Magnetic moments of Fe2ZrO5 (Cmcm)

The starting structure is that of Fe2TiO5 (Cmcm), with Ti replaced by Zr.

Method
VASP relaxed the atoms and the lattice in PBE+U, with PBE PAW potentials (O, Fe_pv, Zr_sv), a 520 eV cutoff, Gaussian smearing of 0.05 eV, U = 5.3 eV on Fe d and 6×6×2 k-points along the computed cell's own vectors. r2SCAN was run once at that geometry, with no U, from the same starting spins. The spins are collinear and spin–orbit coupling is left out, so no moment has an orbital part. An atom's moment is the part within a sphere round it, so the atoms' moments needn't add up to the cell's. In a test, such moments on V to Ni lay typically 0.2 to 0.4 μB from measured ordered moments. In a test, a search of spin orders like the one below ended with antiparallel spins for three in four known antiferromagnets, and with parallel ones for seven in eight ferromagnets.

Computing times, on virtual CPUs of a shared server
Method | k-points | Work | Runs | Total CPU time
PBE+U (VASP) | 6×6×2 | 1 cell of 16 atoms, relaxed | 6 | 68 min
r2SCAN (VASP) | 6×6×2 | 1 cell of 16 atoms, fixed geometry | 1 | 27 min
A total includes any relaxation, mostly from another method's geometry, and further runs for band edges, spin states, other properties or references, whose cells and meshes can differ.

The PBE+U formation energy is against the pure elements, each relaxed by the same method but with no U on Fe. It includes the fitted corrections of Wang et al. (2021) that the Materials Project uses: −0.687 eV for each O and −2.256 eV for each Fe. In a test on known compounds, such values lay typically 0.05 eV per atom from measured enthalpies, and over 0.18 in one case of ten. It doesn't show whether the crystal is stable against other compounds.

Structure
The crystal is orthorhombic (Cmcm). Its 16-atom cell in extended XYZ format, in Å:
16
Lattice="1.9274 -5.0691 0 1.9274 5.0691 0 0 0 10.4465" pbc="T T T"
O 1.927 -1.97 5.953
O 1.927 1.97 4.494
O 1.927 1.97 0.729
O 1.927 -1.97 9.717
O 1.927 -4.621 6.433
O 1.927 4.621 4.014
O 1.927 2.705 7.835
O 1.927 -2.705 2.612
O 1.927 4.621 1.209
O 1.927 -4.621 9.237
Fe 1.927 -3.681 4.648
Fe 1.927 3.681 5.799
Fe 1.927 3.681 9.871
Fe 1.927 -3.681 0.575
Zr 1.927 -3.147 7.835
Zr 1.927 3.147 2.612

Spin moments in μB, in the same order of atoms:
PBE+U: −0.08 0.08 −0.08 0.08 0.01 −0.01 0.00 0.00 0.01 −0.01 4.30 −4.30 4.30 −4.30 0.00 0.00
r2SCAN: −0.12 0.12 −0.12 0.12 0.00 0.00 0.00 0.00 0.00 0.00 4.12 −4.12 4.12 −4.12 0.00 0.00

Results
Property | Method and value
Net spin moment of the 16-atom cell | PBE+U gives 0.00 μB, r2SCAN gives 0.00 μB
Formation energy | PBE+U gives −2.487 eV/atom
Volume | PBE+U gives 12.76 Å³ per atom

In PBE+U the state given has antiparallel spins that cancel, and a gap at the computed k-points. Its spins started with sizes of 5 μB on Fe. The crystal was first relaxed from a start with parallel spins, and two other patterns of signs were then tried at that geometry. The lower lay 33 meV per atom of Fe below the first state, so it was relaxed in its turn and is the one given. The first had parallel spins, with a net moment of 20.00 μB for this cell. An order that wasn't tried may lie lower. The relaxation kept the symmetry of the atoms and their starting spins. Any distortions of under 0.02 Å were then averaged out.